Crystal record: In3B3P2Sb3As (P1)

In3B3P2Sb3As was derived from In3Ga3P2Sb4 (C222; itself made from InGaSb2 by substitution) by replacing 25% of the Sb by As in an ordered pattern, then replacing Ga by B.

Method
We optimised the atoms and lattice with plane-wave r2SCAN in VASP. For comparison we relaxed it with PBEsol (VASP).

Computing times, on virtual CPUs of a shared Intel Xeon server
Method | k-points | One run
r2SCAN (VASP) | 6×6×6 | 6.2 min on 16 CPUs
PBEsol (VASP) | 6×6×6 | 3.1 min on 12 CPUs
One run is the wall time to compute the 12-atom cell from scratch, at fixed geometry with those k-points, plus any analysis of its bands, orbitals and charges, which differs between methods.

The formation energy's elemental references include orthorhombic P. The density of states is a broadened average over interpolated bands, and can be 20% or more from the value at the Fermi level itself.

Properties
Property | Method and value
Formation energy (eV/atom) | r2SCAN gives 0.223, PBEsol gives 0.297
Volume per atom (Å³) | r2SCAN gives 22.05, PBEsol gives 21.57
Density of states within 0.4 eV of E_F (states/eV per atom) | r2SCAN gives 0.12, PBEsol gives 0.24

It has no band gap in r2SCAN. The machine-learned potential MACE-MPA-0 has no result, as it relaxes the crystal to another structure.

Stability
In r2SCAN it is unstable against its elements.

Structure
The crystal is triclinic (P1). Its primitive cell in extended XYZ format, in Å:
12
Lattice="2.6829 -8.1609 -0.0068 2.7659 8.1887 0.0101 0.0031 0.0056 5.9418" pbc="T T T"
P 4.046 -4.046 1.124
P 1.326 -4.015 4.859
B 2.647 -2.894 0.036
B 0.094 -0.086 0.051
B 2.756 3.009 5.932
In 2.65 -0.064 2.873
In 2.683 -5.22 3.015
In 2.782 5.338 2.903
As 1.372 -1.484 1.158
Sb 4.059 -1.428 4.766
Sb 4.108 1.462 1.205
Sb 1.42 1.438 4.768